MnRu2O4 (I41/amd)

The starting structure is that of CuRh2O4 (I41/amd), with Cu replaced by Mn, and Rh replaced by Ru.

VASP relaxed the atoms and the lattice in PBE+U, with PBE PAW potentials (O, Mn_pv, Ru_pv), a 520 eV cutoff, Gaussian smearing of 0.05 eV, U = 3.9 eV on Mn d and 5×5×5 k-points along the computed cell's own vectors. r2SCAN was run once at that geometry, with no U, from the same starting spins. The spins are collinear and spin–orbit coupling is left out, so no moment has an orbital part. An atom's moment is the part within a sphere round it, so the atoms' moments needn't add up to the cell's. In a test, such moments on V to Ni lay typically 0.2 to 0.4 μB from measured ordered moments. In a test, a search of spin orders like the one below ended with antiparallel spins for three in four known antiferromagnets, and with parallel ones for seven in eight ferromagnets.

Computing times, on virtual CPUs of a shared Intel Xeon server
Method | k-points | Work | Runs | Total CPU time
PBE+U (VASP) | 5×5×5 | 1 cell of 14 atoms, relaxed | 14 | 1.9 h
r2SCAN (VASP) | 5×5×5 | 1 cell of 14 atoms, fixed geometry | 1 | 17 min
A total includes any relaxation, mostly from another method's geometry, and further runs for band edges, spin states, other properties or references, whose cells and meshes can differ.

A machine-learned potential finds that the relaxed structure, once disturbed, distorts and gains about 21 meV per atom or more. In a metal, r2SCAN tends to overstate moments. The PBE+U formation energy is against the pure elements, each relaxed by the same method but with no U on Mn. It includes the fitted corrections of Wang et al. (2021) that the Materials Project uses: −0.687 eV for each O and −1.668 eV for each Mn. In a test on known compounds, such values lay typically 0.05 eV per atom from measured enthalpies, and over 0.18 in one case of ten. It doesn't show whether the crystal is stable against other compounds.

The crystal is tetragonal, I41/amd (No. 141, origin choice 1), with a = 6.482 Å, c = 7.465 Å. These and the sites are of the conventional cell, and the computed one has 14 atoms.

Element | Site | Position | Spin moment in PBE+U (μB) | Spin moment in r2SCAN (μB)
O | 16h | 0.3008, 0, 0.0988 | −0.02 | −0.03
Mn | 4a | 0, 0, 0 | 4.56 | 4.43
Ru | 8d | 1/4, 0, 0.3750 | −0.48 | −0.76

Property | Method and value
Net spin moment of the 14-atom cell | PBE+U gives 7.49 μB, r2SCAN gives 6.01 μB
Formation energy | PBE+U gives −1.376 eV/atom
Volume | PBE+U gives 11.20 Å³ per atom

In PBE+U the state given has antiparallel spins that don't cancel, and no gap or one of under 0.1 eV. Its spins started with sizes of 5 μB on Mn and 2 μB on Ru. The crystal was first relaxed from a start with parallel spins, and two other patterns of signs were then tried at that geometry. The lower lay 7 meV per atom of Mn or Ru below the first state, so it was relaxed in its turn and is the one given. The first had parallel spins, with a net moment of 11.96 μB for this cell. So small a difference leaves the true order open. The relaxation kept the symmetry of the atoms and their starting spins. Any distortions of under 0.02 Å were then averaged out. r2SCAN reached another spin state than PBE+U did.